Relaxed structures: HfTiO4

Films of HfTiO4 with (110) faces were cut to different thicknesses. Each has the bulk's composition, and bare surfaces. Indices refer to the conventional cell of the ordered crystal (C2/m). The in-plane lattice was held at the bulk's, and all atoms relaxed.

HfTiO4 (C2/m), relaxed in PBEsol (Quantum ESPRESSO):
{"group": "C2/m", "cell": {"a": 10.756, "b": 3.869, "c": 7.725, "beta": 111.1}, "sites": [["Hf", "4i", 0.1337, 0, 0.1914], ["O", "4i", 0.0775, 0, 0.9089], ["O", "4i", 0.081, 0, 0.4206], ["O", "4i", 0.1546, 0.5, 0.7035], ["O", "4i", 0.187, 0.5, 0.2169], ["Ti", "4i", 0.1159, 0, 0.6841]]}

The (110) surface of HfTiO4 (C2/m), 3.6 Å film, relaxed in PBEsol (Quantum ESPRESSO):
12
Lattice="7.7254 0 0 -1.9362 5.3775 0 0 0 15.4967" pbc="T T F"
O 4.824 4.123 6.506
O 0.962 4.425 6.525
O 6.732 2.139 7.341
O 2.926 2.155 7.373
Ti 4.819 2.632 7.609
Hf 0.971 2.73 7.611
Hf 6.755 0.068 7.886
Ti 2.907 0.166 7.887
O 4.799 0.644 8.124
O 0.993 0.66 8.156
O 4.828 3.75 8.971
O 0.965 4.053 8.991

The (110) surface of HfTiO4 (C2/m), 7.2 Å film, relaxed in PBEsol (Quantum ESPRESSO):
24
Lattice="7.7254 0 0 -1.9362 5.3775 0 0 0 19.1136" pbc="T T F"
O 4.834 4.013 6.615
O 0.96 4.368 6.576
O 2.934 2.039 7.307
O 6.729 2.021 7.338
Hf 0.968 2.611 7.478
Ti 4.828 2.524 7.595
Ti 2.911 0.153 7.949
Hf 6.759 0.021 8.046
O 1.009 0.541 7.961
O 4.788 0.512 7.973
O 0.962 3.742 9.028
O 4.832 3.505 9.095
O 2.894 0.692 10.019
O 6.764 0.455 10.085
O 2.937 3.685 11.141
Hf 0.966 4.176 11.068
O -1.009 3.656 11.153
Ti 4.815 4.044 11.164
Ti 2.897 1.673 11.519
Hf 6.757 1.586 11.636
O 0.996 2.176 11.776
O 4.792 2.158 11.806
O 2.892 0.185 12.499
O 4.829 5.207 12.537

The (110) surface of HfTiO4 (C2/m), 10.9 Å film, relaxed in PBEsol (Quantum ESPRESSO):
36
Lattice="7.7254 0 0 -1.9362 5.3775 0 0 0 22.7305" pbc="T T F"
O 4.843 3.995 6.629
O 0.958 4.351 6.568
O 6.732 1.949 7.305
O 2.937 1.982 7.276
Hf 0.967 2.556 7.416
Ti 4.836 2.472 7.562
Ti 2.914 0.109 7.966
O 1.013 0.512 8.01
O 4.79 0.463 8.016
Hf 4.827 5.346 8.102
O 0.949 3.667 8.974
O 4.849 3.407 9.078
O 2.904 0.588 10.105
O 6.763 0.29 10.16
Hf 0.967 4.057 10.983
O -1.005 3.556 11.142
O 2.938 3.566 11.089
Ti 4.824 3.952 11.115
Ti 2.901 1.644 11.616
O 1.005 2.04 11.588
O 4.787 2.031 11.641
Hf 6.759 1.54 11.747
O 4.821 5.008 12.625
O 0.963 5.307 12.57
O 2.877 2.19 13.652
O 6.776 1.929 13.756
Hf 2.898 0.251 14.629
O -1.013 5.084 14.72
O 2.935 5.133 14.714
Ti 6.747 0.111 14.765
Ti 2.889 3.124 15.169
Hf -0.967 3.041 15.314
O 0.994 3.648 15.426
O 4.789 3.614 15.454
O 2.883 1.602 16.102
O 6.767 1.246 16.162
